Orthorhombic Ag3NbS2Te2 from first principles

This crystal was derived from Cu3NbS2Te2 (Cmm2; itself made from Cu3AsS4 by substitution) by replacing Cu by Ag.

Method
GPAW relaxed the cell in PBEsol, with GPAW's PBE PAW data sets, plane waves to 550 eV, Gaussian smearing of 0.1 eV. A copy was also relaxed with the machine-learned potential PET-OMat-S and PBE (VASP).

Computing times, on virtual CPUs of a shared server
Method | k-points | One run
PBEsol (GPAW) | 7×7×7 | 2.1 min on 6 CPUs
PBE (VASP) | 7×7×7 | not given
PET-OMat-S | n/a | under 1 s on 1 CPU
One run is the wall time to compute the 8-atom cell from scratch, at fixed geometry with those k-points, plus any analysis of its bands, orbitals and charges, which differs between methods.

The formation energy's elemental references include the S8 molecule.

Properties
Property | PBEsol | PET-OMat-S | PBE
Formation energy (eV/atom) | −0.192 | −0.273 | −0.237
Volume per atom (Å³) | 26.17 | 27.99 | 28.07
Bulk modulus (GPa) | n/a | 43 | n/a

It has no band gap in PBEsol.

Stability
At 0 K, PET-OMat-S finds no imaginary vibration in a supercell of 64 atoms.

Structure
The crystal is orthorhombic (Cmm2). Its primitive cell in extended XYZ format, in Å:
8
Lattice="4.1428 -4.263 0 4.1428 4.263 0 0 0 5.9271" pbc="T T T"
S 6.325 0 4.48
S 1.961 0 4.48
Ag 2.071 2.132 3.226
Ag 2.071 -2.132 3.226
Ag 4.143 0 5.736
Nb 0 0 5.696
Te 4.143 2.219 1.396
Te 4.143 -2.219 1.396

Nb has 2 S at 2.31 and 2 Te at 2.61 Å; Ag has 2 S at 2.48 to 2.52 and 2 Te at 2.73 to 2.77 Å.